Relaxed structures: MgCdO2

In MgCdO2, every Cd atom was replaced by Ca or Zn. Each began in the structure of MgCdO2, and the atoms and the lattice relaxed within its symmetry.

MgCdO2 (R-3m), relaxed in vdW-DF2 (VASP):
{"group": "R-3m", "cell": {"a": 3.223, "c": 16.178}, "sites": [["Cd", "3b", 0, 0, 0.5], ["Mg", "3a", 0, 0, 0], ["O", "6c", 0, 0, 0.2621]]}

MgCdO2 (R-3m), relaxed in LDA+U (VASP):
{"group": "R-3m", "cell": {"a": 3.107, "c": 15.543}, "sites": [["Cd", "3b", 0, 0, 0.5], ["Mg", "3a", 0, 0, 0], ["O", "6c", 0, 0, 0.261]]}

MgCaO2 (R-3m), relaxed in vdW-DF2 (VASP):
{"group": "R-3m", "cell": {"a": 3.248, "c": 15.957}, "sites": [["Ca", "3b", 0, 0, 0.5], ["Mg", "3a", 0, 0, 0], ["O", "6c", 0, 0, 0.2583]]}

MgCaO2 (R-3m), relaxed in HSE06 (VASP):
{"group": "R-3m", "cell": {"a": 3.189, "c": 15.674}, "sites": [["Ca", "3b", 0, 0, 0.5], ["Mg", "3a", 0, 0, 0], ["O", "6c", 0, 0, 0.2582]]}

MgZnO2 (R-3m), relaxed in vdW-DF2 (VASP):
{"group": "R-3m", "cell": {"a": 3.083, "c": 15.035}, "sites": [["Mg", "3a", 0, 0, 0], ["O", "6c", 0, 0, 0.2539], ["Zn", "3b", 0, 0, 0.5]]}

MgZnO2 (R-3m), relaxed in LDA+U (VASP):
{"group": "R-3m", "cell": {"a": 2.94, "c": 14.272}, "sites": [["Mg", "3a", 0, 0, 0], ["O", "6c", 0, 0, 0.2504], ["Zn", "3b", 0, 0, 0.5]]}

MgZnO2 (R-3m), relaxed in HSE06 (VASP):
{"group": "R-3m", "cell": {"a": 3.004, "c": 14.66}, "sites": [["Mg", "3a", 0, 0, 0], ["O", "6c", 0, 0, 0.2525], ["Zn", "3b", 0, 0, 0.5]]}

MgCaO2 (R-3m), held on the lattice of MgCdO2, relaxed in r2SCAN (our DFT code):
{"group": "R-3m", "cell": {"a": 3.139, "c": 15.717}, "sites": [["Ca", "3b", 0, 0, 0.5], ["Mg", "3a", 0, 0, 0], ["O", "6c", 0, 0, 0.2584]]}

MgCaO2 (R-3m), held on the lattice of MgCdO2, relaxed in PBEsol (our DFT code):
{"group": "R-3m", "cell": {"a": 3.14, "c": 15.669}, "sites": [["Ca", "3b", 0, 0, 0.5], ["Mg", "3a", 0, 0, 0], ["O", "6c", 0, 0, 0.2579]]}

MgCaO2 (R-3m), held on the lattice of MgCdO2, relaxed in vdW-DF2 (VASP):
{"group": "R-3m", "cell": {"a": 3.223, "c": 16.178}, "sites": [["Ca", "3b", 0, 0, 0.5], ["Mg", "3a", 0, 0, 0], ["O", "6c", 0, 0, 0.2583]]}

MgCaO2 (R-3m), held on the lattice of MgCdO2, relaxed in LDA+U (VASP):
{"group": "R-3m", "cell": {"a": 3.107, "c": 15.543}, "sites": [["Ca", "3b", 0, 0, 0.5], ["Mg", "3a", 0, 0, 0], ["O", "6c", 0, 0, 0.2583]]}

MgCaO2 (R-3m), held on the lattice of MgCdO2, relaxed in HSE06 (VASP):
{"group": "R-3m", "cell": {"a": 3.144, "c": 15.712}, "sites": [["Ca", "3b", 0, 0, 0.5], ["Mg", "3a", 0, 0, 0], ["O", "6c", 0, 0, 0.2585]]}
